Be2Zn2TeS3 (Pm)

Be2Zn2TeS3 was modelled from BeZnTe2 (Pmn21) by replacing 75% of the Te by S in an ordered pattern.

Method
r2SCAN: meta-GGA DFT, gave the structure
HSE06: hybrid DFT, at the r2SCAN geometry
PBEsol: plane-wave DFT, relaxed for itself
HISS+SOC: hybrid DFT, at the r2SCAN geometry

Computing times, on virtual CPUs of a shared AMD EPYC server
Method | k-points | One run
r2SCAN | 7×3×5 | 40 s on 1 CPU
PBEsol | 7×3×5 | 26 s on 1 CPU
r2SCAN+SOC | 7×3×5 | 70 s on 1 CPU
HSE06 | 4×2×3 | 37 s on 1 CPU
HISS+SOC | 4×2×3 | 2.3 min on 2 CPUs
One run is the wall time to compute the 8-atom cell from scratch, at fixed geometry with those k-points, plus any analysis of its bands, orbitals and charges, which differs between methods.

The formation energy's elemental references include the S8 molecule. HISS is a doubly range-separated hybrid on PBE, with exact exchange only at middle range.

Structure
The crystal is monoclinic, Pm (No. 6), with a = 5.330 Å, b = 3.771 Å, c = 7.511 Å, β = 90.5°. Its sites are Be 1a (0.050, 0, 0.382), 1b (0.487, 1/2, 0.638); Zn 1a (0.984, 0, 0.864), 1b (0.481, 1/2, 0.115); S 1a (0.271, 0, 0.622), 1a (0.226, 0, 0.129), 1b (0.723, 1/2, 0.860); Te 1b (0.773, 1/2, 0.389).

Stability
At 0 K, r2SCAN finds no imaginary vibration at the zone centre. Its r2SCAN energy of mixing from BeZnTe2 and BeZnS2 in the Pmn21 structure is +51 meV/atom.

Properties
Property | Method and value
Band gap (eV) | r2SCAN gives 2.31, HSE06 gives 2.76, PBEsol gives 1.79, HISS+SOC gives 3.04
Formation energy (eV/atom) | r2SCAN gives −0.896, PBEsol gives −0.757
Volume per atom (Å³) | r2SCAN gives 18.87, PBEsol gives 18.46
Mean static permittivity | r2SCAN gives 8.6, PBEsol gives 9.0
Bulk modulus (GPa) | PBEsol gives 76
Harmonic-mean electron mass (m_e) | r2SCAN gives 0.331, PBEsol gives 0.315

In r2SCAN the gap is nearly direct; the valence edge is mainly Te p.